Monoclinic Mg3HgSe4 from first principles

This crystal was built from Cd3HgTe4 (Pm; itself made from CdTe by substitution) by replacing Te by Se, then replacing Cd by Mg.

Structure relaxed by PBEsol in the program Quantum ESPRESSO. Also run on that structure: the hybrid HSE06+D3(BJ) (VASP). Relaxed separately: the machine-learned potential PET-OMat-S+D3(BJ).

Computing times, on virtual CPUs of a shared server
Method | k-points | One run
PBEsol (Quantum ESPRESSO) | 4×6×3 | 3.4 min on 2 CPUs
r2SCAN+D3(BJ) (VASP) | 4×6×3 | not given
HSE06+D3(BJ) (VASP) | 2×3×2 | not given
PET-OMat-S+D3(BJ) | n/a | 1.1 s on 1 CPU
One run is the wall time to compute the 8-atom cell from scratch, at fixed geometry with those k-points, plus any analysis of its bands, orbitals and charges, which differs between methods.

Spin-orbit coupling is left out of the properties listed below, though the crystal holds Hg.

Property | Method and value
Band gap (eV) | PBEsol gives 1.13, HSE06+D3(BJ) gives 2.18
Formation energy (eV/atom) | PBEsol gives −0.949, PET-OMat-S+D3(BJ) gives −0.949
Volume per atom (Å³) | PBEsol gives 26.82, PET-OMat-S+D3(BJ) gives 26.74
Bulk modulus (GPa) | PET-OMat-S+D3(BJ) gives 49
Harmonic-mean electron mass (m_e) | PBEsol gives 0.135

In PBEsol the gap is direct; the valence edge is mainly Se p. Local-orbital PBE+D3(BJ) in the program CP2K has no result, as it failed a test of convergence.

At 0 K, PET-OMat-S+D3(BJ) finds no imaginary vibration in a supercell of 32 atoms.

{"space_group": "Pm (No. 6)", "abc_angstrom": [6.88, 4.261, 7.32], "angles": [90, 90, 90], "sites": [["Mg", "1b", 0.4946, 0.5, 0.3352], ["Mg", "1b", 0.0018, 0.5, 0.6695], ["Mg", "1a", 0.4974, 0, 0.8306], ["Se", "1a", 0.3877, 0, 0.1663], ["Se", "1b", 0.8694, 0.5, 0.3415], ["Se", "1b", 0.3754, 0.5, 0.6685], ["Se", "1a", 0.8725, 0, 0.8231], ["Hg", "1a", 0.0012, 0, 0.1652]]}